Computed properties of AgScPt2Ga2 (P-3m1)

AgScPt2Ga2 was modelled from MgScPt2Ga2 (P-3m1) by replacing Mg by Ag.

r2SCAN: meta-GGA DFT (VASP), gave the structure
HSE06: hybrid DFT (VASP), at the r2SCAN geometry
PBEsol: plane-wave DFT (GPAW), relaxed for itself
RPA@r2SCAN: random-phase approximation (VASP), at the r2SCAN geometry

Computing times, on virtual CPUs of a shared Intel Xeon server
Method | k-points | One run
r2SCAN (VASP) | 10×10×6 | not given
r2SCAN (GPAW) | 10×10×6 | 3.2 min on 6 CPUs
PBEsol (GPAW) | 10×10×6 | 1.7 min on 2 CPUs
SCAN (VASP) | 10×10×6 | not given
r2SCAN-L (VASP) | 10×10×6 | not given
HSE06 (VASP) | 8×8×6 | not given
HSEsol (VASP) | 8×8×6 | not given
RPA@r2SCAN (VASP) | n/a | not given
One run is the wall time to compute the 6-atom cell from scratch, at fixed geometry with those k-points, plus any analysis of its bands, orbitals and charges, which differs between methods. HSE06 (VASP) takes its exact exchange from every second k-point along each axis. HSEsol (VASP) takes its exact exchange from every second k-point along each axis. The RPA's time for a cell covers about twenty starts of its program, on the primitive cell and several k-meshes, which count as one run.

A machine-learned potential finds that this structure, once disturbed, distorts and gains at least 5 meV per atom. The RPA's numerical error is about 5 meV per atom in a crystal with a clear gap and 15 in one without, or at times three times that, so it doesn't resolve smaller differences. HSE06 tends to make a metal's bands too wide and its moments too large, so a GGA is often nearer to measurement. The density of states is a broadened average over interpolated bands, and can be 20% or more from the value at the Fermi level itself.

data_AgScPt2Ga2
_symmetry_space_group_name_H-M 'P-3m1'
_symmetry_Int_Tables_number 164
_cell_length_a 4.375
_cell_length_b 4.375
_cell_length_c 5.979
_cell_angle_alpha 90
_cell_angle_beta 90
_cell_angle_gamma 120
loop_
_atom_site_label
_atom_site_fract_x
_atom_site_fract_y
_atom_site_fract_z
Ag1 0 0 0.5
Sc1 0 0 0
Ga1 0.6667 0.3333 0.2705
Pt1 0.3333 0.6667 0.2563

Property | Method and value
Formation energy (eV/atom) | r2SCAN gives −0.783, PBEsol gives −0.748, RPA@r2SCAN gives −0.751
Volume per atom (Å³) | r2SCAN gives 16.52, PBEsol gives 16.14
Density of states at E_F (states/eV per atom) | r2SCAN gives 0.35, HSE06 gives 0.28, PBEsol gives 0.37

It has no band gap in r2SCAN. It has none in HSE06 or HSEsol either.

At 0 K, the machine-learned potential PET-MAD-S 1.6 finds it unstable, with imaginary vibration in a supercell of 48 atoms (down to 42i cm⁻¹).